Relaxed structures: WSeTe

In WSeTe, one Se atom in 8 was replaced by P, As or Bi. All runs used one cell of 24 atoms, in which the atoms and the lattice relaxed.

P substituting for Se in WSeTe (Pmmn), 1 in 8, spin-polarized, relaxed in r2SCAN+rVV10:
24
Lattice="-3.4231 -0.011 -5.9193 3.4231 -0.011 -5.9193 0 -13.7147 -0.0281" pbc="T T T"
Te 0 -11.936 -8.337
W 0 -6.834 -8.308
Te 0 -1.852 -8.293
Se 0 -8.569 -6.479
P 0 -5.283 -6.487
W 0 -0.028 -6.275
W -1.673 -6.835 -5.649
W 1.673 -6.835 -5.649
Se -1.713 -12.089 -5.398
Se 1.713 -12.089 -5.398
Se -1.71 -1.68 -5.367
Se 1.71 -1.68 -5.367
Te -1.716 -5.052 -3.56
Te 1.716 -5.052 -3.56
Te -1.708 -8.608 -3.55
Te 1.708 -8.608 -3.55
W -1.714 -0.027 -3.453
W 1.714 -0.027 -3.453
Te 0 -11.927 -2.417
W 0 -6.826 -2.429
Te 0 -1.832 -2.383
Se 0 -8.505 -0.566
Se 0 -5.15 -0.545
W 0 -0.02 -0.354

P substituting for Se in WSeTe (Pmmn), 1 in 8, spin-polarized, relaxed in rVV10:
24
Lattice="-3.4781 -0.0138 -6.0129 3.4781 -0.0138 -6.0129 0 -13.7638 -0.0349" pbc="T T T"
Te 0 -11.954 -8.462
W 0 -6.864 -8.452
Te 0 -1.884 -8.408
Se 0 -8.635 -6.596
P 0 -5.294 -6.606
W 0 -0.026 -6.359
W -1.697 -6.864 -5.759
W 1.697 -6.864 -5.759
Se -1.741 -12.104 -5.478
Se 1.741 -12.104 -5.478
Se -1.737 -1.711 -5.439
Se 1.737 -1.711 -5.439
Te -1.736 -8.666 -3.623
Te 1.736 -8.666 -3.623
Te -1.743 -5.052 -3.634
Te 1.743 -5.052 -3.634
W -1.743 -0.026 -3.496
W 1.743 -0.026 -3.496
W 0 -6.855 -2.481
Te 0 -11.943 -2.449
Te 0 -1.859 -2.407
Se 0 -8.565 -0.588
Se 0 -5.146 -0.569
W 0 -0.017 -0.344

As substituting for Se in WSeTe (Pmmn), 1 in 8, relaxed in r2SCAN+rVV10:
24
Lattice="-3.4273 0.0007 -5.9284 3.4273 0.0007 -5.9284 0 -13.7359 0.0015" pbc="T T T"
Te 0 -11.941 -8.327
W 0 -6.847 -8.311
Te 0 -1.829 -8.326
Se 0 -8.547 -6.464
As 0 -5.134 -6.465
W 0 -0.017 -6.296
W -1.702 -6.853 -5.629
W 1.702 -6.853 -5.629
Se -1.714 -12.101 -5.386
Se 1.714 -12.101 -5.386
Se -1.712 -1.668 -5.388
Se 1.712 -1.668 -5.388
Te -1.71 -8.627 -3.533
Te 1.71 -8.627 -3.533
Te -1.715 -5.078 -3.536
Te 1.715 -5.078 -3.536
W -1.715 -0.018 -3.47
W 1.715 -0.018 -3.47
Te 0 -11.943 -2.398
W 0 -6.85 -2.393
Te 0 -1.825 -2.401
Se 0 -8.541 -0.544
Se 0 -5.167 -0.524
W 0 -0.019 -0.365

As substituting for Se in WSeTe (Pmmn), 1 in 8, relaxed in rVV10:
24
Lattice="-3.4831 -0.0017 -6.0221 3.4831 -0.0017 -6.0221 0 -13.7822 -0.0041" pbc="T T T"
Te 0 -11.957 -8.453
W 0 -6.877 -8.451
Te 0 -1.859 -8.446
Se 0 -8.613 -6.579
As 0 -5.124 -6.582
W 0 -0.016 -6.382
W -1.726 -6.881 -5.737
W 1.726 -6.881 -5.737
Se -1.742 -12.113 -5.467
Se 1.742 -12.113 -5.467
Se -1.74 -1.699 -5.462
Se 1.74 -1.699 -5.462
Te -1.738 -8.683 -3.604
Te 1.738 -8.683 -3.604
Te -1.742 -5.079 -3.607
Te 1.742 -5.079 -3.607
W -1.743 -0.015 -3.515
W 1.743 -0.015 -3.515
Te 0 -11.956 -2.429
W 0 -6.879 -2.441
Te 0 -1.853 -2.426
Se 0 -8.601 -0.563
Se 0 -5.162 -0.545
W 0 -0.016 -0.357

Bi substituting for Se in WSeTe (Pmmn), 1 in 8, relaxed in r2SCAN+rVV10:
24
Lattice="-3.4325 0.0315 -5.9355 3.4325 0.0315 -5.9355 0 -13.9915 0.0818" pbc="T T T"
Te 0 -1.735 -8.399
Te 0 -12.113 -8.283
W 0 -7.021 -8.266
Se 0 -8.677 -6.398
Bi 0 -4.896 -6.384
W 0 -13.94 -6.26
W -1.731 -7.031 -5.551
W 1.731 -7.031 -5.551
Se -1.72 -1.596 -5.436
Se 1.72 -1.596 -5.436
Se -1.713 -12.288 -5.343
Se 1.713 -12.288 -5.343
Te -1.715 -8.821 -3.475
Te 1.715 -8.821 -3.475
W -1.711 -13.944 -3.428
W 1.711 -13.944 -3.428
Te -1.708 -5.266 -3.441
Te 1.708 -5.266 -3.441
Te 0 -1.778 -2.448
Te 0 -12.139 -2.345
W 0 -7.049 -2.312
Se 0 -8.748 -0.475
Se 0 -5.364 -0.452
W 0 -13.964 -0.324

Bi substituting for Se in WSeTe (Pmmn), 1 in 8, relaxed in rVV10:
24
Lattice="-3.4829 0.0405 -6.029 3.4829 0.0405 -6.029 0 -14.0368 0.1041" pbc="T T T"
Te 0 -1.749 -8.528
Te 0 -12.113 -8.382
W 0 -7.032 -8.396
Se 0 -8.729 -6.498
Bi 0 -4.862 -6.478
W 0 -13.975 -6.328
W -1.75 -7.051 -5.631
W 1.75 -7.051 -5.631
Se -1.745 -1.619 -5.516
Se 1.745 -1.619 -5.516
Se -1.738 -12.291 -5.397
Se 1.738 -12.291 -5.397
W -1.734 -13.981 -3.455
W 1.734 -13.981 -3.455
Te -1.741 -8.877 -3.531
Te 1.741 -8.877 -3.531
Te -1.734 -5.249 -3.49
Te 1.734 -5.249 -3.49
Te 0 -1.805 -2.479
W 0 -7.069 -2.352
Te 0 -12.146 -2.349
Se 0 -8.802 -0.481
Se 0 -5.359 -0.453
W 0 -14.007 -0.299
